Relaxed structures: Hf2ZrTiO8

One point defect at a time was put into Hf2ZrTiO8: Hf vacancy; Ti-on-Hf antisite; O interstitial. The perfect cell has 24 atoms. Its lattice was held, and the atoms relaxed.

A neutral Hf vacancy in Hf2ZrTiO8 (P-42m), 24-atom cell, spin-polarized, relaxed in PBEsol (VASP):
{"group": "F222", "cell": {"a": 10.048, "b": 10.048, "c": 10.074}, "sites": [["Hf", "4c", 0.25, 0.25, 0.25], ["Hf", "8g", 0, 0, 0.2476], ["O", "16k", 0.0941, 0.1522, 0.3464], ["O", "16k", 0.1058, 0.1257, 0.8727], ["O", "16k", 0.1325, 0.087, 0.5898], ["O", "16k", 0.1509, 0.1172, 0.1167], ["Ti", "8e", 0.2276, 0, 0], ["Zr", "8f", 0, 0.247, 0]]}

A neutral Ti-on-Hf antisite in Hf2ZrTiO8 (P-42m), 24-atom cell, relaxed in PBEsol (VASP):
{"group": "F222", "cell": {"a": 10.048, "b": 10.048, "c": 10.074}, "sites": [["Hf", "4c", 0.25, 0.25, 0.25], ["Hf", "8g", 0, 0, 0.2515], ["O", "16k", 0.1108, 0.1474, 0.3511], ["O", "16k", 0.1178, 0.1519, 0.8462], ["O", "16k", 0.1305, 0.0999, 0.6006], ["O", "16k", 0.1318, 0.1013, 0.1022], ["Ti", "4d", 0.25, 0.25, 0.75], ["Ti", "8e", 0.2482, 0, 0.5], ["Zr", "8f", 0, 0.2485, 0.5]]}

A neutral O interstitial in Hf2ZrTiO8 (P-42m), 24-atom cell, relaxed in PBEsol (VASP):
25
Lattice="0 5.0239 -5.0239 0 5.0239 5.0239 5.0372 -5.0239 0" pbc="T T T"
Hf 0.013 5.024 -5.009
O 3.982 1.516 -4.092
O 1.119 3.701 -3.902
Ti 2.318 4.963 -2.704
Hf 5.033 -2.415 -2.544
Hf 4.988 2.515 -2.539
O 3.462 1.174 -1.567
O 1.442 3.899 -1.457
O 0.884 1.498 -1.085
O 0.968 6.457 -1.082
O 4.006 -1.303 -1.035
O 4.105 3.426 -0.936
Zr 2.486 2.512 -0.052
Zr 2.487 -2.443 0.005
Hf 0.022 5.057 0.028
O 3.988 1.451 0.979
O 1.086 3.658 1.102
O 1.342 1.148 1.332
O 3.628 3.989 1.439
O 1.436 6.214 1.432
O 3.591 -1.102 1.469
Ti 2.46 5.02 2.464
O 3.195 1.762 3.177
O 1.43 3.987 3.618
O 3.546 0.431 3.653
